Computed properties of GaIn4AsN4 (Cm)

GaIn4AsN4 was built from GaAl4N5 (Imm2; itself made from AlN by substitution) by replacing Al by In, then replacing 20% of the N by As in an ordered pattern.

The geometry is from r2SCAN (our DFT code, 500 eV cutoff) under symmetry constraints. Values from the hybrid HSE06 (our DFT code), PBEsol (our DFT code) and the machine-learned potential PET-OMat-S follow a separate relaxation.

Computing times, on virtual CPUs of a shared AMD EPYC server
Method | k-points | One run
r2SCAN (our DFT code) | 9×9×9 | 2.4 min on 2 CPUs
PBEsol (our DFT code) | 9×9×9 | 3.4 min on 1 CPU
r2SCAN+SOC (our DFT code) | 9×9×9 | 2.6 min on 6 CPUs
TASK (VASP) | 9×9×9 | not given
HSE06 (our DFT code) | 9×9×9 | 94 s on 16 CPUs
PET-OMat-S | n/a | under 1 s on 1 CPU
One run is the wall time to compute the 10-atom cell from scratch, at fixed geometry with those k-points, plus any analysis of its bands, orbitals and charges, which differs between methods.

HSE06 tends to make a metal's bands too wide and its moments too large, so a GGA is often nearer to measurement. The density of states is a broadened average over interpolated bands, and can be 20% or more from the value at the Fermi level itself.

Formation energy (eV/atom): r2SCAN gives −0.104, HSE06 gives 0.035, PBEsol gives −0.012, PET-OMat-S gives 0.006
Volume per atom (Å³): r2SCAN gives 16.64, HSE06 gives 16.54, PBEsol gives 16.51, PET-OMat-S gives 17.16
Bulk modulus (GPa): PET-OMat-S gives 101
Density of states within 0.4 eV of E_F (states/eV per atom): r2SCAN gives 0.07, HSE06 gives 0.06, PBEsol gives 0.10

It has no band gap in r2SCAN. It has none in HSE06 either.

At 0 K, r2SCAN finds no imaginary vibration at the zone centre. Its r2SCAN energy of mixing from GaIn4N5 and GaIn4As5 in the Imm2 structure is +112 meV/atom.

Monoclinic, Cm (No. 8), with a = 18.981 Å, b = 3.546 Å, c = 5.112 Å, β = 104.7°
As 2a (0.0923, 0, 0.327)
N 2a (0.7090, 0, 0.952), 2a (0.3084, 0, 0.543), 2a (0.8997, 0, 0.128), 2a (0.4885, 0, 0.772)
In 2a (0.5979, 0, 0.697), 2a (0.2159, 0, 0.201), 2a (0.8027, 0, 0.782), 2a (0.4048, 0, 0.384)
Ga 2a (0.9807, 0, 0.962)